SnAsGe2 (Pmm2)

SnAsGe2 was built from SnSiGe2 (Pmm2; itself made from Sn by substitution) by replacing Si by As.

How was it computed?
Structure relaxed by PBEsol in the program GPAW. Relaxed separately: the machine-learned potential PET-OMat-S.

Computing times, on virtual CPUs of a shared server
Method | k-points | One run
PBEsol (GPAW) | 7×7×13 | 97 s on 2 CPUs
PET-OMat-S | n/a | under 1 s on 1 CPU
One run is the wall time to compute the 4-atom cell from scratch, at fixed geometry with those k-points, plus any analysis of its bands, orbitals and charges, which differs between methods.

A machine-learned potential finds that this structure, once disturbed, distorts and gains at least 24 meV per atom. The density of states is a broadened average over interpolated bands, and can be 20% or more from the value at the Fermi level itself. In a related crystal, the density of states at E_F still moved on a denser k-mesh. The Fermi velocity is from interpolated bands, which at times puts it 10 to 20% too low. A review of the runs doubts the density of states from PBEsol (GPAW), as the k-mesh, or the interpolation on it, may be too coarse.

What does the calculation predict?
Formation energy (eV/atom): PBEsol gives 0.134, PET-OMat-S gives 0.198
Volume per atom (Å³): PBEsol gives 20.83, PET-OMat-S gives 22.06
Bulk modulus (GPa): PET-OMat-S gives 62
Density of states at E_F (states/eV per atom): PBEsol gives 0.39
Mean Fermi velocity (10⁵ m/s): PBEsol gives 9.6

It has no band gap in PBEsol.

What is known of its stability?
At 0 K, PET-OMat-S finds it unstable, with imaginary vibration in a supercell of 64 atoms (down to 98i cm⁻¹). In PBEsol it is unstable against its elements.

Where are the atoms?
{"space_group": "Pmm2 (No. 25)", "abc_angstrom": [5.361, 5.383, 2.887], "angles": [90, 90, 90], "sites": [["As", "1b", 0, 0.5, 0.6984], ["Ge", "1c", 0.5, 0, 0.3155], ["Ge", "1d", 0.5, 0.5, 0.5147], ["Sn", "1a", 0, 0, 0.9715]]}